Relaxed structures: ZnSiN2

Films of ZnSiN2 with (11-20) faces were cut to different thicknesses. Each has the bulk's composition, and bare surfaces. Indices refer to the conventional cell of the ordered crystal (P3m1). The in-plane lattice was held at the bulk's, and all atoms relaxed.

ZnSiN2 (P3m1), relaxed in r2SCAN (VASP):
{"group": "P3m1", "cell": {"a": 3.044, "c": 5.221}, "sites": [["N", "1a", 0, 0, 0.3366], ["N", "1b", "1/3", "2/3", 0.8971], ["Si", "1a", 0, 0, 0.0216], ["Zn", "1b", "1/3", "2/3", 0.4946]]}

The (11-20) surface of ZnSiN2 (P3m1), 4.6 Å film, relaxed in r2SCAN (VASP):
12
Lattice="5.221 0 0 0 5.2732 0 0 0 16.0438" pbc="T T F"
N 3.488 4.452 6.31
N 0.604 2.664 6.638
Zn 2.557 2.768 6.566
Si 5.04 4.155 6.704
Zn 2.687 0.021 8.022
N 3.473 1.795 8.022
Si 5.176 1.757 8.022
N 0.529 5.263 8.022
Si 5.04 4.155 9.34
N 0.604 2.664 9.405
Zn 2.557 2.768 9.477
N 3.488 4.452 9.734

The (11-20) surface of ZnSiN2 (P3m1), 6.1 Å film, relaxed in r2SCAN (VASP):
16
Lattice="5.221 0 0 0 5.2732 0 0 0 17.5657" pbc="T T F"
N 3.501 4.437 6.224
Zn 2.576 2.786 6.601
N 0.63 2.709 6.76
Si 5.015 4.174 6.762
Zn 2.657 5.265 7.879
Si 5.138 1.724 7.969
N 3.457 1.77 8.014
N 0.521 5.259 7.98
N 0.521 2.622 9.585
N 3.457 4.407 9.552
Si 5.138 4.36 9.597
Zn 2.657 2.628 9.687
N 0.63 0.073 10.805
Si 5.015 1.538 10.803
Zn 2.576 0.149 10.964
N 3.501 1.801 11.342

The (11-20) surface of ZnSiN2 (P3m1), 7.6 Å film, relaxed in r2SCAN (VASP):
20
Lattice="5.221 0 0 0 5.2732 0 0 0 19.0875" pbc="T T F"
N 3.519 4.461 6.214
Zn 2.581 2.798 6.529
N 0.641 2.719 6.762
Si 5.021 4.175 6.769
N 3.455 1.767 7.919
Zn 2.665 5.266 7.889
Si 5.135 1.749 7.998
N 0.516 5.264 8.048
N 0.49 2.578 9.544
Zn 2.637 2.578 9.544
N 3.434 4.402 9.544
Si 5.108 4.355 9.544
N 0.516 5.264 11.039
Si 5.135 1.749 11.09
N 3.455 1.767 11.169
Zn 2.665 5.266 11.199
N 0.641 2.719 12.325
Si 5.021 4.175 12.319
Zn 2.581 2.798 12.558
N 3.519 4.461 12.873

The (11-20) surface of ZnSiN2 (P3m1), 9.1 Å film, relaxed in r2SCAN (VASP):
24
Lattice="5.221 0 0 0 5.2732 0 0 0 20.6094" pbc="T T F"
N 3.54 4.465 6.178
Zn 2.596 2.814 6.528
N 0.658 2.735 6.807
Si 5.025 4.186 6.782
Zn 2.66 0.004 7.836
N 3.462 1.771 7.916
Si 5.137 1.746 8.009
N 0.52 0.001 8.052
Zn 2.634 2.577 9.544
N 3.426 4.383 9.456
N 0.494 2.595 9.601
Si 5.091 4.363 9.562
Si 5.091 1.726 11.047
N 0.494 5.232 11.008
Zn 2.634 5.214 11.065
N 3.426 1.746 11.153
N 0.52 2.638 12.558
Si 5.137 4.382 12.601
N 3.462 4.408 12.693
Zn 2.66 2.64 12.773
N 0.658 0.098 13.802
Si 5.025 1.549 13.827
Zn 2.596 0.177 14.082
N 3.54 1.828 14.431
